Relaxed structures: TiS

In TiS, every Ti atom was replaced by Fe or Sn. Each began in the structure of TiS, and the atoms and the lattice relaxed within its symmetry.

TiS (P-6m2), relaxed in PBEsol (VASP):
{"group": "P-6m2", "cell": {"a": 3.222, "c": 3.186}, "sites": [["S", "1b", 0, 0, 0.5], ["Ti", "1e", "2/3", "1/3", 0]]}

TiS (P-6m2), relaxed in MS-PBEl (VASP):
{"group": "P-6m2", "cell": {"a": 3.269, "c": 3.227}, "sites": [["S", "1b", 0, 0, 0.5], ["Ti", "1e", "2/3", "1/3", 0]]}

TiS (P-6m2), relaxed in vdW-DF-cx (SIESTA):
{"group": "P-6m2", "cell": {"a": 3.24, "c": 3.219}, "sites": [["S", "1b", 0, 0, 0.5], ["Ti", "1e", "2/3", "1/3", 0]]}

FeS (P-6m2), spin-polarized, not the ground state, relaxed in PBEsol (VASP):
{"group": "P-6m2", "cell": {"a": 3.153, "c": 2.953}, "sites": [["Fe", "1e", "2/3", "1/3", 0], ["S", "1b", 0, 0, 0.5]]}

FeS (P-6m2), spin-polarized, not the ground state, relaxed in LDA (GPAW):
{"group": "P-6m2", "cell": {"a": 3.126, "c": 2.858}, "sites": [["Fe", "1e", "2/3", "1/3", 0], ["S", "1b", 0, 0, 0.5]]}

FeS (P-6m2), spin-polarized, not the ground state, relaxed in r2SCAN (VASP) (doubtful):
{"group": "P-6m2", "cell": {"a": 3.352, "c": 3.128}, "sites": [["Fe", "1e", "2/3", "1/3", 0], ["S", "1b", 0, 0, 0.5]]}

FeS (P-6m2), spin-polarized, not the ground state, relaxed in MS-PBEl (VASP) (doubtful):
{"group": "P-6m2", "cell": {"a": 3.365, "c": 3.105}, "sites": [["Fe", "1e", "2/3", "1/3", 0], ["S", "1b", 0, 0, 0.5]]}

SnS (P-6m2), unstable to distortion according to a learned potential, relaxed in PBEsol (VASP):
{"group": "P-6m2", "cell": {"a": 3.771, "c": 3.759}, "sites": [["S", "1b", 0, 0, 0.5], ["Sn", "1e", "2/3", "1/3", 0]]}

SnS (P-6m2), unstable to distortion according to a learned potential, relaxed in LDA (GPAW):
{"group": "P-6m2", "cell": {"a": 3.722, "c": 3.734}, "sites": [["S", "1b", 0, 0, 0.5], ["Sn", "1e", "2/3", "1/3", 0]]}

SnS (P-6m2), unstable to distortion according to a learned potential, relaxed in r2SCAN (VASP):
{"group": "P-6m2", "cell": {"a": 3.874, "c": 3.763}, "sites": [["S", "1b", 0, 0, 0.5], ["Sn", "1e", "2/3", "1/3", 0]]}

SnS (P-6m2), unstable to distortion according to a learned potential, relaxed in MS-PBEl (VASP):
{"group": "P-6m2", "cell": {"a": 3.898, "c": 3.759}, "sites": [["S", "1b", 0, 0, 0.5], ["Sn", "1e", "2/3", "1/3", 0]]}

SnS (P-6m2), unstable to distortion according to a learned potential, relaxed in HSE06 (VASP):
{"group": "P-6m2", "cell": {"a": 3.861, "c": 3.76}, "sites": [["S", "1b", 0, 0, 0.5], ["Sn", "1e", "2/3", "1/3", 0]]}

SnS (P-6m2), unstable to distortion according to a learned potential, relaxed in vdW-DF-cx (SIESTA):
{"group": "P-6m2", "cell": {"a": 3.851, "c": 3.796}, "sites": [["S", "1b", 0, 0, 0.5], ["Sn", "1e", "2/3", "1/3", 0]]}

FeS (P-6m2), held on the lattice of TiS, spin-polarized, relaxed in PBEsol (VASP):
{"group": "P-6m2", "cell": {"a": 3.222, "c": 3.186}, "sites": [["Fe", "1e", "2/3", "1/3", 0], ["S", "1b", 0, 0, 0.5]]}

FeS (P-6m2), held on the lattice of TiS, spin-polarized, relaxed in LDA (GPAW):
{"group": "P-6m2", "cell": {"a": 3.197, "c": 3.161}, "sites": [["Fe", "1e", "2/3", "1/3", 0], ["S", "1b", 0, 0, 0.5]]}

FeS (P-6m2), held on the lattice of TiS, spin-polarized, relaxed in r2SCAN (VASP) (doubtful):
{"group": "P-6m2", "cell": {"a": 3.268, "c": 3.215}, "sites": [["Fe", "1e", "2/3", "1/3", 0], ["S", "1b", 0, 0, 0.5]]}

FeS (P-6m2), held on the lattice of TiS, spin-polarized, relaxed in MS-PBEl (VASP) (doubtful):
{"group": "P-6m2", "cell": {"a": 3.269, "c": 3.227}, "sites": [["Fe", "1e", "2/3", "1/3", 0], ["S", "1b", 0, 0, 0.5]]}

FeS (P-6m2), held on the lattice of TiS, spin-polarized, relaxed in HSE06 (VASP) (doubtful):
{"group": "P-6m2", "cell": {"a": 3.231, "c": 3.19}, "sites": [["Fe", "1e", "2/3", "1/3", 0], ["S", "1b", 0, 0, 0.5]]}
